Computed properties of RbK2OsO4 (I-4m2)

The starting structure is a calculated one from the Alexandria database (agm004761208).

Method
The geometry is from r2SCAN (our DFT code, 500 eV cutoff) under symmetry constraints. Values from PBEsol (our DFT code), the machine-learned potential MACE-MPA-0+D3(BJ) and r2SCAN+rVV10 (our DFT code) follow a separate relaxation.

Computing times, on virtual CPUs of a shared AMD EPYC server
Method | k-points | One run
r2SCAN (our DFT code) | 5×5×5 | 57 s on 1 CPU
r2SCAN (VASP) | 5×5×5 | not given
PBEsol (our DFT code) | 5×5×5 | 23 s on 1 CPU
rMS-RPBEl (VASP) | 5×5×5 | not given
r2SCAN+rVV10 (our DFT code) | 5×5×5 | 33 s on 1 CPU
HSE06 (VASP) | 3×3×3 | not given
MACE-MPA-0+D3(BJ) | n/a | under 1 s on 1 CPU
One run is the wall time to compute the 8-atom cell from scratch, at fixed geometry with those k-points, plus any analysis of its bands, orbitals and charges, which differs between methods. Semilocal runs correct the energies, forces and stresses of HSE06 (VASP) for a coarse k-mesh, and a single run's time leaves them out.

Bulk RbK2OsO4 was computed with parallel spins. At its relaxed geometry under PBEsol, the lower of two antiparallel starts ends within 15 meV per magnetic atom, so the true order is left open. A review of the runs doubts the band gap from r2SCAN (our DFT code), r2SCAN+rVV10 (our DFT code) and HSE06 (VASP), as the run may have ended in a false, metastable or unconverged electronic or spin state.

Structure
The crystal is tetragonal (I-4m2). Its primitive cell in fractional coordinates:
a, b, c = 5.796, 5.796, 5.796 Å; α, β, γ = 113.4°, 113.4°, 101.87°
O 0.5461 0.4539 0.5
O 0.9539 0.4539 0.9079
O 0.9539 0.0461 0.5
O 0.5461 0.0461 0.0921
K 0.5 0.5 0
K 0.25 0.75 0.5
Rb 0 0 0
Os 0.75 0.25 0.5

Rb has 8 O at 2.93 Å; Os has 4 O at 1.84 Å.

Stability
At 0 K, PBEsol finds it unstable, with imaginary vibration at the zone centre (down to 212i cm⁻¹).

Properties
Property | r2SCAN | PBEsol | MACE-MPA-0+D3(BJ) | r2SCAN+rVV10
Formation energy (eV/atom) | −1.503 | −1.386 | −1.573 | −1.532
Spin moment per atom (μB) | 0.12 | 0.12 | n/a | 0.12
Volume per atom (Å³) | 18.49 | 18.26 | 18.13 | 17.99
Bulk modulus (GPa) | n/a | n/a | 43 | n/a
Highest TO phonon at Γ (cm⁻¹) | n/a | 831 | 766 | n/a

It has no band gap in r2SCAN. It has none in HSE06 either. The hybrid HSE06 in our DFT code has no result, as its electronic state failed the program's own checks.